Relaxed structures: TlSnBr3

In TlSnBr3, one Br atom in 18 (4-fold site) was replaced by S or Cl. All runs used one cell of 30 atoms, in which the atoms and the lattice relaxed.

TlSnBr3 (Cmcm), relaxed in r2SCAN (our DFT code):
{"group": "Cmcm", "cell": {"a": 4.353, "b": 14.106, "c": 11.105}, "sites": [["Br", "4c", 0, 0.0729, 0.75], ["Br", "8f", 0, 0.3601, 0.5543], ["Sn", "4a", 0, 0, 0], ["Tl", "4c", 0, 0.2508, 0.25]]}

TlSnBr3 (Cmcm), relaxed in PBEsol (our DFT code):
{"group": "Cmcm", "cell": {"a": 4.286, "b": 13.835, "c": 10.964}, "sites": [["Br", "4c", 0, 0.0749, 0.75], ["Br", "8f", 0, 0.358, 0.5547], ["Sn", "4a", 0, 0, 0], ["Tl", "4c", 0, 0.2491, 0.25]]}

TlSnBr3 (Cmcm), relaxed in r2SCAN+rVV10 (our DFT code):
{"group": "Cmcm", "cell": {"a": 4.325, "b": 13.756, "c": 11.064}, "sites": [["Br", "4c", 0, 0.0715, 0.75], ["Br", "8f", 0, 0.3572, 0.554], ["Sn", "4a", 0, 0, 0], ["Tl", "4c", 0, 0.2489, 0.25]]}

TlSnBr3 (Cmcm), relaxed in LDA (CP2K):
{"group": "Cmcm", "cell": {"a": 4.255, "b": 13.492, "c": 10.873}, "sites": [["Br", "4c", 0, 0.0755, 0.75], ["Br", "8f", 0, 0.3543, 0.552], ["Sn", "4a", 0, 0, 0], ["Tl", "4c", 0, 0.2484, 0.25]]}

S substituting for Br (4-fold site) in TlSnBr3 (Cmcm), 1 in 18, relaxed in r2SCAN (our DFT code):
{"group": "Amm2", "cell": {"a": 10.841, "b": 13.475, "c": 13.829}, "sites": [["Br", "2b", 0.5, 0, 0.3445], ["Br", "4c", 0.2007, 0, 0.9969], ["Br", "4c", 0.3056, 0, 0.7101], ["Br", "4d", 0, 0.1623, 0.7608], ["Br", "4e", 0.5, 0.1664, 0.9183], ["Br", "8f", 0.2019, 0.1416, 0.4621], ["Br", "8f", 0.305, 0.1993, 0.1888], ["S", "2a", 0, 0, 0.263], ["Sn", "4c", 0.2268, 0, 0.3211], ["Sn", "8f", 0.2493, 0.1644, 0.8398], ["Tl", "2a", 0, 0, 0.5877], ["Tl", "2b", 0.5, 0, 0.0969], ["Tl", "4d", 0, 0.1556, 0.0971], ["Tl", "4e", 0.5, 0.152, 0.5684]]}

S substituting for Br (4-fold site) in TlSnBr3 (Cmcm), 1 in 18, relaxed in PBEsol (our DFT code):
{"group": "Amm2", "cell": {"a": 10.733, "b": 12.97, "c": 13.729}, "sites": [["Br", "2b", 0.5, 0, 0.3559], ["Br", "4c", 0.1946, 0, 0.9838], ["Br", "4c", 0.3073, 0, 0.6996], ["Br", "4d", 0, 0.1599, 0.7608], ["Br", "4e", 0.5, 0.1601, 0.9189], ["Br", "8f", 0.2027, 0.1507, 0.4685], ["Br", "8f", 0.3016, 0.1808, 0.1872], ["S", "2a", 0, 0, 0.2692], ["Sn", "4c", 0.2304, 0, 0.3225], ["Sn", "8f", 0.2502, 0.1645, 0.8382], ["Tl", "2a", 0, 0, 0.5817], ["Tl", "2b", 0.5, 0, 0.1034], ["Tl", "4d", 0, 0.1562, 0.1026], ["Tl", "4e", 0.5, 0.1558, 0.5687]]}

S substituting for Br (4-fold site) in TlSnBr3 (Cmcm), 1 in 18, relaxed in r2SCAN+rVV10 (our DFT code):
{"group": "Amm2", "cell": {"a": 10.812, "b": 13.238, "c": 13.524}, "sites": [["Br", "2b", 0.5, 0, 0.3509], ["Br", "4c", 0.199, 0, 0.9956], ["Br", "4c", 0.3046, 0, 0.7047], ["Br", "4d", 0, 0.164, 0.7644], ["Br", "4e", 0.5, 0.1643, 0.9171], ["Br", "8f", 0.2008, 0.1442, 0.4658], ["Br", "8f", 0.3049, 0.1926, 0.1866], ["S", "2a", 0, 0, 0.2616], ["Sn", "4c", 0.2271, 0, 0.319], ["Sn", "8f", 0.2498, 0.165, 0.8408], ["Tl", "2a", 0, 0, 0.588], ["Tl", "2b", 0.5, 0, 0.1012], ["Tl", "4d", 0, 0.1597, 0.0934], ["Tl", "4e", 0.5, 0.1505, 0.5684]]}

S substituting for Br (4-fold site) in TlSnBr3 (Cmcm), 1 in 18, relaxed in LDA (CP2K):
{"group": "Amm2", "cell": {"a": 10.654, "b": 12.848, "c": 13.386}, "sites": [["Br", "2b", 0.5, 0, 0.3597], ["Br", "4c", 0.1969, 0, 0.988], ["Br", "4c", 0.3041, 0, 0.6957], ["Br", "4d", 0, 0.1624, 0.7617], ["Br", "4e", 0.5, 0.1587, 0.9206], ["Br", "8f", 0.2016, 0.1515, 0.4722], ["Br", "8f", 0.3014, 0.181, 0.1842], ["S", "2a", 0, 0, 0.2649], ["Sn", "4c", 0.2281, 0, 0.3223], ["Sn", "8f", 0.251, 0.165, 0.8385], ["Tl", "2a", 0, 0, 0.5852], ["Tl", "2b", 0.5, 0, 0.1054], ["Tl", "4d", 0, 0.1592, 0.0973], ["Tl", "4e", 0.5, 0.1531, 0.567]]}

Cl substituting for Br (4-fold site) in TlSnBr3 (Cmcm), 1 in 18, relaxed in r2SCAN (our DFT code):
{"group": "Amm2", "cell": {"a": 11.07, "b": 13.511, "c": 13.666}, "sites": [["Br", "2b", 0.5, 0, 0.4114], ["Br", "4c", 0.1993, 0, 0.9573], ["Br", "4c", 0.2995, 0, 0.6628], ["Br", "4d", 0, 0.1636, 0.7504], ["Br", "4e", 0.5, 0.1671, 0.9039], ["Br", "8f", 0.1917, 0.2035, 0.478], ["Br", "8f", 0.2947, 0.1407, 0.2059], ["Cl", "2a", 0, 0, 0.2829], ["Sn", "4c", 0.2412, 0, 0.3486], ["Sn", "8f", 0.2507, 0.1652, 0.8266], ["Tl", "2a", 0, 0, 0.5753], ["Tl", "2b", 0.5, 0, 0.0811], ["Tl", "4d", 0, 0.1509, 0.0954], ["Tl", "4e", 0.5, 0.1635, 0.5853]]}

Cl substituting for Br (4-fold site) in TlSnBr3 (Cmcm), 1 in 18, relaxed in PBEsol (our DFT code):
{"group": "Amm2", "cell": {"a": 10.874, "b": 12.863, "c": 13.863}, "sites": [["Br", "2b", 0.5, 0, 0.4026], ["Br", "4c", 0.1945, 0, 0.9742], ["Br", "4c", 0.3048, 0, 0.6903], ["Br", "4d", 0, 0.1654, 0.7579], ["Br", "4e", 0.5, 0.1651, 0.9105], ["Br", "8f", 0.1934, 0.1686, 0.4751], ["Br", "8f", 0.3021, 0.1652, 0.1915], ["Cl", "2a", 0, 0, 0.26], ["Sn", "4c", 0.2428, 0, 0.332], ["Sn", "8f", 0.2502, 0.1663, 0.8335], ["Tl", "2a", 0, 0, 0.5823], ["Tl", "2b", 0.5, 0, 0.0877], ["Tl", "4d", 0, 0.1635, 0.0877], ["Tl", "4e", 0.5, 0.1646, 0.5809]]}

Cl substituting for Br (4-fold site) in TlSnBr3 (Cmcm), 1 in 18, relaxed in r2SCAN+rVV10 (our DFT code):
{"group": "Amm2", "cell": {"a": 11.041, "b": 13.444, "c": 13.168}, "sites": [["Br", "2b", 0.5, 0, 0.4106], ["Br", "4c", 0.2009, 0, 0.9584], ["Br", "4c", 0.2993, 0, 0.6563], ["Br", "4d", 0, 0.1631, 0.75], ["Br", "4e", 0.5, 0.1684, 0.9011], ["Br", "8f", 0.1913, 0.2042, 0.4812], ["Br", "8f", 0.2939, 0.1393, 0.2051], ["Cl", "2a", 0, 0, 0.2896], ["Sn", "4c", 0.2421, 0, 0.3566], ["Sn", "8f", 0.2505, 0.1656, 0.8226], ["Tl", "2a", 0, 0, 0.568], ["Tl", "2b", 0.5, 0, 0.0823], ["Tl", "4d", 0, 0.1466, 0.095], ["Tl", "4e", 0.5, 0.1682, 0.5895]]}

Cl substituting for Br (4-fold site) in TlSnBr3 (Cmcm), 1 in 18, relaxed in LDA (CP2K):
{"group": "Amm2", "cell": {"a": 10.775, "b": 12.776, "c": 13.521}, "sites": [["Br", "2b", 0.5, 0, 0.4058], ["Br", "4c", 0.1976, 0, 0.9763], ["Br", "4c", 0.3026, 0, 0.6849], ["Br", "4d", 0, 0.1638, 0.7551], ["Br", "4e", 0.5, 0.1656, 0.91], ["Br", "8f", 0.1957, 0.1715, 0.4796], ["Br", "8f", 0.2994, 0.1626, 0.1891], ["Cl", "2a", 0, 0, 0.262], ["Sn", "4c", 0.2426, 0, 0.3343], ["Sn", "8f", 0.25, 0.1662, 0.8324], ["Tl", "2a", 0, 0, 0.5787], ["Tl", "2b", 0.5, 0, 0.0866], ["Tl", "4d", 0, 0.1617, 0.0883], ["Tl", "4e", 0.5, 0.1661, 0.5824]]}
